Relaxed structures: TiWCo6

In TiWCo6, every W atom was replaced by Nb, Mo or Ta. Each began in the structure of TiWCo6, and the atoms and the lattice relaxed within its symmetry.

TiWCo6 (P-6m2), relaxed in PBEsol (our DFT code):
{"group": "P-6m2", "cell": {"a": 5.024, "c": 4.047}, "sites": [["Co", "3j", 0.3195, 0.1598, 0], ["Co", "3k", 0.1607, 0.3214, 0.5], ["Ti", "1f", "2/3", "1/3", 0.5], ["W", "1c", "1/3", "2/3", 0]]}

TiWCo6 (P-6m2), relaxed in PBE (Quantum ESPRESSO):
{"group": "P-6m2", "cell": {"a": 5.084, "c": 4.095}, "sites": [["Co", "3j", 0.3195, 0.1598, 0], ["Co", "3k", 0.1608, 0.3217, 0.5], ["Ti", "1f", "2/3", "1/3", 0.5], ["W", "1c", "1/3", "2/3", 0]]}

TiWCo6 (P-6m2), relaxed in r2SCAN (our DFT code):
{"group": "P-6m2", "cell": {"a": 5.037, "c": 4.063}, "sites": [["Co", "3j", 0.3186, 0.1593, 0], ["Co", "3k", 0.1607, 0.3214, 0.5], ["Ti", "1f", "2/3", "1/3", 0.5], ["W", "1c", "1/3", "2/3", 0]]}

TiNbCo6 (P-6m2), relaxed in PBE (Quantum ESPRESSO):
{"group": "P-6m2", "cell": {"a": 5.125, "c": 4.119}, "sites": [["Co", "3j", 0.3196, 0.1598, 0], ["Co", "3k", 0.1578, 0.3156, 0.5], ["Nb", "1c", "1/3", "2/3", 0], ["Ti", "1f", "2/3", "1/3", 0.5]]}

TiTaCo6 (P-6m2), relaxed in PBE (Quantum ESPRESSO):
{"group": "P-6m2", "cell": {"a": 5.126, "c": 4.121}, "sites": [["Co", "3j", 0.3201, 0.1601, 0], ["Co", "3k", 0.1576, 0.3153, 0.5], ["Ta", "1c", "1/3", "2/3", 0], ["Ti", "1f", "2/3", "1/3", 0.5]]}

TiTaCo6 (P-6m2), relaxed in r2SCAN (our DFT code):
{"group": "P-6m2", "cell": {"a": 5.08, "c": 4.089}, "sites": [["Co", "3j", 0.3188, 0.1594, 0], ["Co", "3k", 0.1574, 0.3148, 0.5], ["Ta", "1c", "1/3", "2/3", 0], ["Ti", "1f", "2/3", "1/3", 0.5]]}
